Relaxed structures: LuReNiAl

Films of LuReNiAl with (110) faces were cut to different thicknesses. Each has the bulk's composition, and bare surfaces. The in-plane lattice was held at the bulk's, and all atoms relaxed.

The (110) surface of LuReNiAl (F-43m), 4.4 Å film, relaxed in PBEsol (GPAW):
8
Lattice="6.2696 0 0 0 4.4333 0 0 0 15.217" pbc="T T F"
Lu 1.447 0 5.924
Al 4.748 0 6.528
Ni 3.496 2.217 6.919
Re 5.983 2.217 6.99
Re 2.849 0 8.227
Ni 0.361 0 8.298
Al 1.613 2.217 8.689
Lu 4.582 2.217 9.293

The (110) surface of LuReNiAl (F-43m), 6.7 Å film, relaxed in PBEsol (GPAW):
12
Lattice="6.2696 0 0 0 4.4333 0 0 0 17.4341" pbc="T T F"
Lu 1.623 0 6.071
Re 6.224 2.217 6.596
Al 4.753 0 6.716
Ni 3.138 2.217 6.765
Ni 0.244 0 8.717
Re 2.865 0 8.717
Al 1.468 2.217 8.717
Lu 4.698 2.217 8.717
Al 4.753 0 10.718
Ni 3.138 2.217 10.669
Re 6.224 2.217 10.838
Lu 1.623 0 11.363

The (110) surface of LuReNiAl (F-43m), 8.9 Å film, relaxed in PBEsol (GPAW):
16
Lattice="6.2696 0 0 0 4.4333 0 0 0 19.6511" pbc="T T F"
Lu 1.459 0 5.632
Al 4.721 0 6.109
Re 5.924 2.217 6.638
Ni 3.498 2.217 6.666
Ni 0.262 0 7.91
Re 2.945 0 7.943
Al 1.579 2.217 8.34
Lu 4.691 2.217 9.152
Lu 1.556 0 10.499
Al 4.714 0 11.311
Ni 3.397 2.217 11.741
Re 6.08 2.217 11.708
Ni 0.364 0 12.985
Re 2.789 0 13.014
Al 1.586 2.217 13.542
Lu 4.594 2.217 14.019
